Relaxed structures: TiS2

In TiS2, every Ti atom was replaced by V, Zr or Pt. Each began in the structure of TiS2, and the atoms and the lattice relaxed within its symmetry.

TiS2 (P-3m1), relaxed in vdW-DF-cx (SIESTA):
{"group": "P-3m1", "cell": {"a": 3.378, "c": 5.616}, "sites": [["S", "2d", "1/3", "2/3", 0.2555], ["Ti", "1a", 0, 0, 0]]}

VS2 (P-3m1), relaxed in vdW-DF-cx (SIESTA):
{"group": "P-3m1", "cell": {"a": 3.167, "c": 5.718}, "sites": [["S", "2d", "1/3", "2/3", 0.258], ["V", "1a", 0, 0, 0]]}

ZrS2 (P-3m1), relaxed in LDA (GPAW):
{"group": "P-3m1", "cell": {"a": 3.588, "c": 5.631}, "sites": [["S", "2d", "1/3", "2/3", 0.2576], ["Zr", "1a", 0, 0, 0]]}

ZrS2 (P-3m1), relaxed in vdW-DF-cx (SIESTA):
{"group": "P-3m1", "cell": {"a": 3.635, "c": 5.752}, "sites": [["S", "2d", "1/3", "2/3", 0.2553], ["Zr", "1a", 0, 0, 0]]}

ZrS2 (P-3m1), held on the lattice of TiS2, relaxed in PBE+D3(BJ) (VASP):
{"group": "P-3m1", "cell": {"a": 3.358, "c": 5.519}, "sites": [["S", "2d", "1/3", "2/3", 0.2845], ["Zr", "1a", 0, 0, 0]]}

ZrS2 (P-3m1), held on the lattice of TiS2, relaxed in LDA (GPAW):
{"group": "P-3m1", "cell": {"a": 3.314, "c": 5.428}, "sites": [["S", "2d", "1/3", "2/3", 0.2883], ["Zr", "1a", 0, 0, 0]]}

ZrS2 (P-3m1), held on the lattice of TiS2, relaxed in r2SCAN+rVV10 (VASP):
{"group": "P-3m1", "cell": {"a": 3.412, "c": 5.737}, "sites": [["S", "2d", "1/3", "2/3", 0.27], ["Zr", "1a", 0, 0, 0]]}

ZrS2 (P-3m1), held on the lattice of TiS2, relaxed in vdW-DF-cx (SIESTA):
{"group": "P-3m1", "cell": {"a": 3.378, "c": 5.617}, "sites": [["S", "2d", "1/3", "2/3", 0.2802], ["Zr", "1a", 0, 0, 0]]}
